Relaxed structures: GeSiO4

In GeSiO4, every Ge atom was replaced by Ti or Hf. Each began in the structure of GeSiO4, and the atoms and the lattice relaxed within its symmetry.

GeSiO4 (I41md), relaxed in PBEsol (CP2K):
{"group": "I4_1md", "cell": {"a": 6.14, "c": 5.631}, "sites": [["Ge", "4a", 0, 0, 0.75], ["O", "8b", 0, 0.3056, 0.2627], ["O", "8b", 0, 0.3093, 0.7369], ["Si", "4a", 0, 0, 0.2507]]}

TiSiO4 (I41md), unstable to distortion according to a learned potential, relaxed in PBEsol (CP2K):
{"group": "I4_1md", "cell": {"a": 6.194, "c": 5.741}, "sites": [["O", "8b", 0, 0.3056, 0.2689], ["O", "8b", 0, 0.3082, 0.7282], ["Si", "4a", 0, 0, 0.254], ["Ti", "4a", 0, 0, 0.7518]]}

HfSiO4 (I41md), unstable to distortion according to a learned potential, relaxed in PBE (VASP):
{"group": "I4_1md", "cell": {"a": 6.453, "c": 6.002}, "sites": [["Hf", "4a", 0, 0, 0.7508], ["O", "8b", 0, 0.31, 0.2805], ["O", "8b", 0, 0.3123, 0.7157], ["Si", "4a", 0, 0, 0.2567]]}

TiSiO4 (I41md), held on the lattice of GeSiO4, relaxed in PBE (VASP):
{"group": "I4_1md", "cell": {"a": 6.168, "c": 5.605}, "sites": [["O", "8b", 0, 0.3035, 0.2692], ["O", "8b", 0, 0.3074, 0.7281], ["Si", "4a", 0, 0, 0.2534], ["Ti", "4a", 0, 0, 0.752]]}

TiSiO4 (I41md), held on the lattice of GeSiO4, relaxed in PBEsol (CP2K):
{"group": "I4_1md", "cell": {"a": 6.14, "c": 5.631}, "sites": [["O", "8b", 0, 0.3036, 0.2688], ["O", "8b", 0, 0.3075, 0.7286], ["Si", "4a", 0, 0, 0.2533], ["Ti", "4a", 0, 0, 0.7519]]}
